Relaxed structures: Zr4CuHg

One point defect at a time was put into Zr4CuHg: Cu vacancy; Cu-on-Hg antisite; Zr-on-Hg antisite. The perfect cell has 24 atoms. Its lattice was held, and the atoms relaxed.

A neutral Cu vacancy in Zr4CuHg (P4/mmm), 24-atom cell, relaxed in PBE (VASP):
{"group": "I4/mmm", "cell": {"a": 6.409, "c": 24.493}, "sites": [["Cu", "2a", 0, 0, 0], ["Cu", "4c", 0, 0.5, 0], ["Hg", "8f", 0.25, 0.25, 0.25], ["Zr", "4e", 0, 0, 0.1583], ["Zr", "4e", 0, 0, 0.3403], ["Zr", "8g", 0, 0.5, 0.1589], ["Zr", "16m", 0.2449, 0.2449, 0.4308]]}

A neutral Cu-on-Hg antisite in Zr4CuHg (P4/mmm), 24-atom cell, relaxed in PBE (VASP):
{"group": "I4/mmm", "cell": {"a": 6.409, "c": 24.493}, "sites": [["Cu", "2a", 0, 0, 0], ["Cu", "8f", 0.25, 0.25, 0.25], ["Hg", "2b", 0, 0, 0.5], ["Hg", "4c", 0, 0.5, 0], ["Zr", "4e", 0, 0, 0.1779], ["Zr", "4e", 0, 0, 0.3226], ["Zr", "8g", 0, 0.5, 0.1778], ["Zr", "16m", 0.2461, 0.2461, 0.0871]]}

A neutral Zr-on-Hg antisite in Zr4CuHg (P4/mmm), 24-atom cell, relaxed in PBE (VASP):
{"group": "I4/mmm", "cell": {"a": 6.409, "c": 24.493}, "sites": [["Cu", "8f", 0.25, 0.25, 0.25], ["Hg", "2b", 0, 0, 0.5], ["Hg", "4c", 0, 0.5, 0], ["Zr", "2a", 0, 0, 0], ["Zr", "4e", 0, 0, 0.1774], ["Zr", "4e", 0, 0, 0.3196], ["Zr", "8g", 0, 0.5, 0.1793], ["Zr", "16m", 0.249, 0.249, 0.0896]]}
